Relaxed structures: In2B2N3P

In In2B2N3P, every P atom was replaced by As or Sb. Each began in the structure of In2B2N3P, and the atoms and the lattice relaxed within its symmetry.

In2B2N3P (Cm), unstable to distortion according to a learned potential, relaxed in rev-vdW-DF2 (CP2K):
{"group": "Cm", "cell": {"a": 12.112, "b": 3.299, "c": 5.532, "beta": 115.55}, "sites": [["B", "2a", 0.4825, 0, 0.1206], ["B", "2a", 0.4858, 0.5, 0.668], ["In", "2a", 0.2404, 0.5, 0.0782], ["In", "2a", 0.2671, 0, 0.5965], ["N", "2a", 0.035, 0.5, 0.8863], ["N", "2a", 0.3411, 0, 0.0156], ["N", "2a", 0.3532, 0.5, 0.517], ["P", "2a", 0.0448, 0, 0.3679]]}

In2B2N3As (Cm), unstable to distortion according to a learned potential, relaxed in rev-vdW-DF2 (CP2K):
{"group": "Cm", "cell": {"a": 12.196, "b": 3.363, "c": 5.62, "beta": 115.02}, "sites": [["As", "2a", 0.0466, 0, 0.3669], ["B", "2a", 0.4792, 0, 0.1073], ["B", "2a", 0.4845, 0.5, 0.6729], ["In", "2a", 0.2404, 0.5, 0.0807], ["In", "2a", 0.2723, 0, 0.6015], ["N", "2a", 0.0331, 0.5, 0.8872], ["N", "2a", 0.3397, 0, 0.0141], ["N", "2a", 0.3542, 0.5, 0.5193]]}

In2B2N3Sb (Cm), unstable to distortion according to a learned potential, relaxed in rev-vdW-DF2 (CP2K):
{"group": "Cm", "cell": {"a": 13.843, "b": 3.064, "c": 6.292, "beta": 105.85}, "sites": [["B", "2a", 0.4499, 0, 0.9623], ["B", "2a", 0.4646, 0.5, 0.6652], ["In", "2a", 0.2692, 0, 0.6634], ["In", "2a", 0.2802, 0.5, 0.18], ["N", "2a", 0.3563, 0.5, 0.5465], ["N", "2a", 0.3638, 0, 0.0275], ["N", "2a", 0.4991, 0, 0.8007], ["Sb", "2a", 0.0668, 0, 0.4044]]}

In2B2N3As (Cm), held on the lattice of In2B2N3P, relaxed in PBE (VASP):
{"group": "Cm", "cell": {"a": 12.063, "b": 3.305, "c": 5.534, "beta": 115.49}, "sites": [["As", "2a", 0.0466, 0, 0.3685], ["B", "2a", 0.479, 0, 0.1099], ["B", "2a", 0.4864, 0.5, 0.6782], ["In", "2a", 0.239, 0.5, 0.078], ["In", "2a", 0.2722, 0, 0.5983], ["N", "2a", 0.0332, 0.5, 0.8864], ["N", "2a", 0.3385, 0, 0.0133], ["N", "2a", 0.355, 0.5, 0.5175]]}

In2B2N3As (Cm), held on the lattice of In2B2N3P, relaxed in rev-vdW-DF2 (CP2K):
{"group": "Cm", "cell": {"a": 12.112, "b": 3.298, "c": 5.533, "beta": 115.56}, "sites": [["As", "2a", 0.0463, 0, 0.3692], ["B", "2a", 0.4792, 0, 0.1108], ["B", "2a", 0.4868, 0.5, 0.6797], ["In", "2a", 0.2387, 0.5, 0.0769], ["In", "2a", 0.2716, 0, 0.5969], ["N", "2a", 0.0331, 0.5, 0.886], ["N", "2a", 0.339, 0, 0.0134], ["N", "2a", 0.3555, 0.5, 0.5171]]}
